Relaxed structures: Pt3Au

One point defect at a time was put into Pt3Au: Au vacancy; Pt-on-Au antisite. The perfect cell has 32 atoms. Its lattice was held, and the atoms relaxed.

A neutral Au vacancy in Pt3Au (C2/c), 32-atom cell, relaxed in PBEsol (VASP):
31
Lattice="1.6064 5.5888 -4.5638 1.6064 -5.5888 -4.5638 -9.6978 0 -0.0211" pbc="T T T"
Au -6.874 -0.693 -8.006
Pt -2.051 -0.686 -7.955
Pt -4.432 0.712 -7.979
Pt 0.359 0.697 -8.012
Pt -5.214 -3.465 -5.769
Pt -0.467 -3.465 -5.662
Pt 2.008 -2.117 -5.705
Pt -5.172 -0.754 -5.699
Pt -0.51 -0.754 -5.732
Pt -2.841 0.601 -5.715
Au 2.008 0.677 -5.705
Pt -5.254 2.073 -5.733
Pt -0.428 2.073 -5.698
Au -2.841 3.472 -5.715
Pt 2.008 3.467 -5.705
Au -3.622 -3.44 -3.518
Pt -6.073 -2.093 -3.471
Pt -3.63 -0.686 -3.476
Pt -1.25 0.712 -3.451
Pt 1.192 -3.47 -3.42
Pt -1.245 -2.08 -3.433
Au 1.192 -0.693 -3.425
Pt -6.04 0.697 -3.418
Pt -8.48 2.119 -3.447
Pt -6.043 3.509 -3.434
Pt -1.215 3.496 -3.396
Au -3.666 2.149 -3.349
Pt -2.049 -0.693 -1.183
Pt -4.447 0.72 -1.152
Pt -6.846 -0.693 -1.12
Au 0.402 0.705 -1.141

A neutral Pt-on-Au antisite in Pt3Au (C2/c), 32-atom cell, relaxed in PBEsol (VASP):
32
Lattice="1.6064 5.5888 -4.5638 1.6064 -5.5888 -4.5638 -9.6978 0 -0.0211" pbc="T T T"
Au -6.881 -0.698 -8.01
Pt -2.04 -0.688 -7.989
Pt -4.453 0.707 -7.978
Pt 0.379 0.696 -8.016
Pt -5.252 -3.482 -5.744
Pt -0.43 -3.482 -5.687
Pt -2.841 -2.082 -5.715
Pt 2.008 -2.115 -5.705
Pt -5.238 -0.71 -5.697
Pt -0.443 -0.71 -5.734
Pt -2.841 0.673 -5.715
Au 2.008 0.685 -5.705
Pt -5.279 2.092 -5.745
Pt -0.403 2.092 -5.686
Au -2.841 3.491 -5.715
Pt 2.008 3.473 -5.705
Pt -6.082 -2.094 -3.461
Pt -1.229 0.707 -3.452
Pt -6.067 3.493 -3.451
Au -3.641 -3.489 -3.437
Pt 1.201 -3.476 -3.423
Pt -1.221 -2.096 -3.416
Pt -3.642 -0.688 -3.442
Au 1.199 -0.698 -3.421
Pt -6.061 0.696 -3.414
Pt -8.489 2.113 -3.444
Au -3.647 2.1 -3.429
Pt -1.206 3.495 -3.406
Pt -2.03 -0.701 -1.174
Pt -4.447 0.692 -1.152
Pt -6.865 -0.701 -1.129
Au 0.402 0.705 -1.141
